Relaxed structures: Hf2SiAs3

The amount of Zr in Hf2SiAs3 was varied, by putting it in place of one Hf atom in cells of 24 and 12 atoms. In each cell the atoms and the lattice relaxed.

Zr substituting for Hf in Hf2SiAs3 (P-4m2), 12.5% Zr, relaxed in r2SCAN (VASP):
24
Lattice="0 7.2932 0 -7.2915 0 0 3.6457 3.6466 8.1776" pbc="T T T"
As -3.645 0 0.001
As -0.001 0 0.001
Si -5.469 1.826 0.002
Si -1.823 1.82 0.006
As -3.649 3.647 0.007
As 0.004 3.647 0.007
Si -5.469 5.468 0.002
Si -1.823 5.474 0.006
Hf -3.647 1.822 2.169
Hf 0.001 1.822 2.169
Hf -3.647 5.471 2.169
Hf 0.001 5.471 2.169
As -5.469 3.647 3.14
As -1.823 3.647 3.145
As -5.469 7.293 3.121
As -1.823 7.293 3.14
As -3.637 5.461 5.032
As -0.009 5.461 5.032
As -3.637 9.126 5.032
As -0.009 9.126 5.032
Hf -1.823 3.647 6.014
Hf 1.823 3.647 6.007
Hf -1.823 7.293 6.008
Zr 1.823 7.293 6.009

Zr substituting for Hf in Hf2SiAs3 (P-4m2), 12.5% Zr, relaxed in PBEsol (VASP):
24
Lattice="0 7.2417 0 -7.2403 0 0 3.6201 3.6208 8.1113" pbc="T T T"
As -3.619 0 0
As -0.001 0 0
Si -5.43 1.812 0.001
Si -1.81 1.808 0.005
As -3.623 3.621 0.006
As 0.003 3.621 0.006
Si -5.43 5.429 0.001
Si -1.81 5.434 0.005
Hf -3.621 1.81 2.143
Hf 0.001 1.81 2.143
Hf -3.621 5.432 2.143
Hf 0.001 5.432 2.143
As -5.43 3.621 3.129
As -1.81 3.621 3.133
As -5.43 7.242 3.115
As -1.81 7.242 3.129
As -3.613 5.424 4.978
As -0.007 5.424 4.978
As -3.613 9.059 4.978
As -0.007 9.059 4.978
Hf -1.81 3.621 5.972
Hf 1.81 3.621 5.967
Hf -1.81 7.242 5.968
Zr 1.81 7.242 5.97

Zr substituting for Hf in Hf2SiAs3 (P-4m2), 25% Zr, relaxed in r2SCAN (VASP):
12
Lattice="-3.6491 3.6507 0 -3.6491 -3.6507 0 0 3.6507 8.1956" pbc="T T T"
Si -5.474 -1.819 0.008
As -3.652 0 0.008
Si -5.474 1.819 0.008
As -3.646 3.651 0.008
Hf -3.649 -1.825 2.17
Hf -3.649 1.825 2.17
As -5.474 0 3.13
As -1.825 0 3.141
As -3.649 1.825 5.043
As -3.649 5.476 5.043
Hf -5.474 3.651 6.023
Zr -1.825 3.651 6.03

Zr substituting for Hf in Hf2SiAs3 (P-4m2), 25% Zr, relaxed in PBEsol (VASP):
12
Lattice="-3.621 3.6226 0 -3.621 -3.6226 0 0 3.6226 8.1274" pbc="T T T"
Si -5.431 -1.807 0.006
As -3.623 0 0.006
Si -5.431 1.807 0.006
As -3.619 3.623 0.006
Hf -3.621 -1.811 2.143
Hf -3.621 1.811 2.143
As -5.431 0 3.132
As -1.81 0 3.14
As -3.621 1.811 4.978
As -3.621 5.434 4.978
Hf -5.431 3.623 5.983
Zr -1.81 3.623 5.988
